Crystal record: AgC2N3 (Cmcm)

AgC2N3 was derived from CuC2N3 (Cmcm) by replacing Cu by Ag.

r2SCAN+D3(BJ): meta-GGA DFT (our DFT code), gave the structure
HSE06+D3(BJ): hybrid DFT (our DFT code), at the r2SCAN+D3(BJ) geometry
rVV10: plane-wave DFT (our DFT code), relaxed for itself

Computing times, on virtual CPUs of a shared AMD EPYC server
Method | k-points | One run
r2SCAN+D3(BJ) (our DFT code) | 9×9×2 | 48 s on 1 CPU
r2SCAN+D3(BJ) (VASP) | 9×9×2 | not given
rVV10 (our DFT code) | 9×9×2 | 28 s on 1 CPU
r2SCAN (VASP) | 9×9×2 | not given
TASK (VASP) | 9×9×2 | not given
DD-r2SCANH (VASP) | 5×5×1 | not given
HSE06+D3(BJ) (our DFT code) | 7×7×2 | 54 s on 2 CPUs
HSE06+BSE (VASP) | 11×11×2 | not given
One run is the wall time to compute the 12-atom cell from scratch, at fixed geometry with those k-points, plus any analysis of its bands, orbitals and charges, which differs between methods. One run of DD-r2SCANH (VASP) leaves out the run for its permittivity. Semilocal runs correct the energies, forces and stresses of HSE06+D3(BJ) (our DFT code) for a coarse k-mesh, and a single run's time leaves them out. The time of a method with +BSE in its name includes its semilocal bands and screening, but not the run whose gap it borrows.

The formation energy's elemental references include diamond-cubic C. The HSE06+D3(BJ) k-mesh is coarse, which can put its gap about 0.05 eV off.

The crystal is orthorhombic (Cmcm). Its primitive cell in extended XYZ format, in Å:
12
Lattice="1.7099 -2.9615 0 1.7099 2.9615 0 0 0 16.0621" pbc="T T T"
C 1.71 -1.541 10.905
C 1.71 1.541 5.157
C 1.71 1.541 2.874
C 1.71 -1.541 13.188
N 1.71 -0.954 12.047
N 1.71 0.954 4.016
N 1.71 -1.928 9.806
N 1.71 1.928 6.256
N 1.71 1.928 1.775
N 1.71 -1.928 14.287
Ag 0 0 8.031
Ag 0 0 0

Method | Band gap (eV) | Formation energy (eV/atom) | Volume per atom (Å³) | Harmonic-mean electron mass (m_e)
r2SCAN+D3(BJ) | 3.17 | 0.362 | 13.56 | 0.422
HSE06+D3(BJ) | 3.98 | n/a | n/a | 0.413
rVV10 | 2.61 | 0.320 | 14.14 | 0.415

In r2SCAN+D3(BJ) the gap is indirect; the valence edge is mainly N p; the conduction edge is mainly Ag p and C p. Local-orbital LDA in the program SIESTA disagrees on the volume per atom, giving 12.42 Å³. The hybrid DD-r2SCANH in the program VASP disagrees on the band gap, giving 5.08 eV. Excitons were added by the Bethe-Salpeter equation (HSE06+BSE, in VASP), on r2SCAN bands moved rigidly to the gap of HSE06+D3(BJ). In tests, such excitons' binding energies lay 10 to 90% above those of published calculations. The ions are held still. In a polar crystal their screening weakens the real binding, at times severalfold if it is well under 1 eV. The equation's k-mesh and limited bands can put its refractive index 5% off, or 10% near the absorption edge. HSE06's gap is often 1 to 3 eV too narrow in a wide-gap crystal, and about 1 eV in a thin film, which puts the excitons too low by as much, and an index up to 15% too high. In HSE06+BSE, the lowest direct exciton's binding energy is 0.68 eV, the lowest bright exciton's energy is 3.73 eV and the mean refractive index at 589 nm is 2.13. The binding energy counts from the smallest direct gap, and that exciton is dark or weak.

At 0 K, rVV10 finds almost no stiffness against one strain. In r2SCAN+D3(BJ) it is unstable against its elements.